Relaxed structures: InAlO3

One point defect at a time was put into InAlO3: Al vacancy; In vacancy. The perfect cell has 30 atoms. Its lattice was held, and the atoms relaxed.

A neutral Al vacancy in InAlO3 (P63/mmc), 30-atom cell, spin-polarized, relaxed in PBE (VASP):
{"group": "P-62m", "cell": {"a": 5.692, "c": 12.028}, "sites": [["Al", "2c", "1/3", "2/3", 0], ["Al", "3g", 0, 0.3361, 0.5], ["In", "6i", 0, 0.6713, 0.251], ["O", "2e", 0, 0, 0.1694], ["O", "3f", 0, 0.6172, 0], ["O", "3g", 0, 0.6717, 0.5], ["O", "4h", "1/3", "2/3", 0.1581], ["O", "6i", 0, 0.3434, 0.3437]]}

A neutral In vacancy in InAlO3 (P63/mmc), 30-atom cell, spin-polarized, relaxed in PBE (VASP):
{"group": "P-31m", "cell": {"a": 5.692, "c": 12.028}, "sites": [["Al", "6k", 0, 0.3324, 0.2504], ["In", "1b", 0, 0, 0.5], ["In", "2c", "1/3", "2/3", 0], ["In", "2d", "1/3", "2/3", 0.5], ["O", "2e", 0, 0, 0.2495], ["O", "4h", "1/3", "2/3", 0.2594], ["O", "6k", 0, 0.3315, 0.409], ["O", "6k", 0, 0.3705, 0.1003]]}
